Crystal record: MgSn5O6 (P4mm)

The starting structure is that of SnO (P4/nmm), with 1/6 of the Sn replaced by Mg in one ordered arrangement.

Method
We optimised the atoms and lattice with plane-wave PBE+D3(BJ) in VASP, keeping the symmetry. We then ran the hybrid HSE06@PBE (GPAW) on the result. For comparison we relaxed it with the machine-learned potential MACE-MPA-0+D3(BJ).

Computing times, on virtual CPUs of a shared server
Method | k-points | One run
PBE+D3(BJ) (VASP) | 7×7×2 | not given
r2SCAN+D3(BJ) (VASP) | 7×7×2 | not given
HSE06@PBE (GPAW) | 4×4×1 | 3.2 min on 4 CPUs
MACE-MPA-0+D3(BJ) | n/a | under 1 s on 1 CPU
One run is the wall time to compute the 12-atom cell from scratch, at fixed geometry with those k-points, plus any analysis of its bands, orbitals and charges, which differs between methods.

A machine-learned potential finds that this structure, once disturbed, distorts and gains at least 16 meV per atom. The HSE06@PBE k-mesh misses a band edge, which was reached by a step of 0.27 eV along the PBE+D3(BJ) bands.

Properties
Property | Method and value
Band gap (eV) | PBE+D3(BJ) gives 0.47, HSE06@PBE gives 0.95
Formation energy (eV/atom) | PBE+D3(BJ) gives −1.514, MACE-MPA-0+D3(BJ) gives −1.641
Volume per atom (Å³) | PBE+D3(BJ) gives 17.34, MACE-MPA-0+D3(BJ) gives 17.87
Bulk modulus (GPa) | MACE-MPA-0+D3(BJ) gives 51

In PBE+D3(BJ) the gap is indirect; the valence edge is mainly Sn s and O p; the conduction edge is mainly Sn p.

Stability
At 0 K, MACE-MPA-0+D3(BJ) finds no imaginary vibration in a supercell of 48 atoms.

Structure
data_MgSn5O6
_symmetry_space_group_name_H-M 'P4mm'
_symmetry_Int_Tables_number 99
_cell_length_a 3.864
_cell_length_b 3.864
_cell_length_c 13.937
_cell_angle_alpha 90
_cell_angle_beta 90
_cell_angle_gamma 90
loop_
_atom_site_label
_atom_site_fract_x
_atom_site_fract_y
_atom_site_fract_z
O1 0 0.5 0.9924
O2 0 0.5 0.3291
O3 0 0.5 0.6681
Mg1 0.5 0.5 0.9619
Sn1 0 0 0.0719
Sn2 0.5 0.5 0.2445
Sn3 0 0 0.4099
Sn4 0.5 0.5 0.5829
Sn5 0 0 0.7496